Crystal record: Cu3Au2AgPb2 (Amm2)

This crystal was built from Ni3Au2AgSn2 (Amm2; itself made from Ni3Sn by substitution) by replacing Sn by Bi, then replacing Bi by Pb, then replacing Ni by Cu.

The geometry is from r2SCAN (VASP, 500 eV cutoff) under symmetry constraints. Values from PBEsol (VASP) and the machine-learned potential PET-OMat-S follow a separate relaxation.

Computing times, on virtual CPUs of a shared Intel Xeon server
Method | k-points | One run
r2SCAN (VASP) | 9×6×6 | 4.6 min on 8 CPUs
PBEsol (VASP) | 9×6×6 | 2.9 min on 2 CPUs
PET-OMat-S | n/a | under 1 s on 1 CPU
One run is the wall time to compute the 8-atom cell from scratch, at fixed geometry with those k-points, plus any analysis of its bands, orbitals and charges, which differs between methods.

The cell's proportions changed by 29% as it relaxed. The density of states is a broadened average over interpolated bands, and can be 20% or more from the value at the Fermi level itself.

The crystal is orthorhombic (Amm2). Its primitive cell in POSCAR format:
Cu3Au2AgPb2
1.0
3.7696 0 0
0 3.2272 6.2358
0 -3.2272 6.2358
Cu Ag Pb Au
3 1 2 2
Direct
0.5 0.0639 0.0639
0.5 0.2369 0.6256
0.5 0.6256 0.2369
0 0.9034 0.9034
0.5 0.718 0.718
0 0.2926 0.2926
0 0.3556 0.804
0 0.804 0.3556

Property | Method and value
Formation energy (eV/atom) | r2SCAN gives 0.096, PBEsol gives 0.108, PET-OMat-S gives 0.084
Volume per atom (Å³) | r2SCAN gives 18.97, PBEsol gives 18.34, PET-OMat-S gives 19.45
Density of states at E_F (states/eV per atom) | r2SCAN gives 0.31, PBEsol gives 0.32

It has no band gap in r2SCAN. The force field EAM has no result, as it relaxes the parent to another structure.

At 0 K, PET-OMat-S finds a vibration that is very soft or unstable. In r2SCAN it is unstable against its elements.